Trigonal NbZr2W3N6 from first principles

NbZr2W3N6 was modelled from HfTi2Mo3N6 (P3m1; itself made from TiN by substitution) by replacing Hf by Nb, then replacing Ti by Zr, then replacing Mo by W.

Method
PBE: plane-wave DFT, gave the structure
MACE-MPA-0: machine-learned potential, relaxed for itself
r2SCAN: meta-GGA DFT, relaxed for itself

Computing times, on virtual CPUs of a shared Intel Xeon (Granite Rapids) server
Method | k-points | One run
PBE | 11×11×2 | 64 s on 1 CPU
r2SCAN | 11×11×2 | 47 s on 1 CPU
MACE-MPA-0 | n/a | under 1 s on 1 CPU
One run is the wall time to compute the 12-atom cell from scratch, at fixed geometry with those k-points, plus any analysis of its bands, orbitals and charges, which differs between methods.

A machine-learned potential finds that this structure, once disturbed, distorts and gains at least 124 meV per atom. The density of states is a broadened average over interpolated bands, and can be 20% or more from the value at the Fermi level itself.

Properties
Property | PBE | MACE-MPA-0 | r2SCAN
Formation energy (eV/atom) | −0.619 | −0.705 | −0.733
Volume per atom (Å³) | 10.91 | 11.22 | 10.81
Bulk modulus (GPa) | n/a | 243 | n/a
Density of states within 0.4 eV of E_F (states/eV per atom) | 0.48 | n/a | 0.45

It has no band gap in PBE.

Stability
At 0 K, MACE-MPA-0 finds it unstable, with imaginary vibration in a supercell of 48 atoms (down to 113i cm⁻¹).

Structure
The crystal is trigonal (P3m1). Its primitive cell in POSCAR format:
NbZr2W3N6
1.0
3.1343 0 0
-1.5672 2.7144 0
0 0 15.3886
N Zr W Nb
6 2 3 1
Direct
0.6667 0.3333 0.0912
0 0 0.2514
0.3333 0.6667 0.411
0.6667 0.3333 0.5862
0 0 0.7443
0.3333 0.6667 0.9155
0 0 0.0015
0 0 0.4984
0.3333 0.6667 0.1658
0.6667 0.3333 0.3369
0.3333 0.6667 0.6634
0.6667 0.3333 0.8343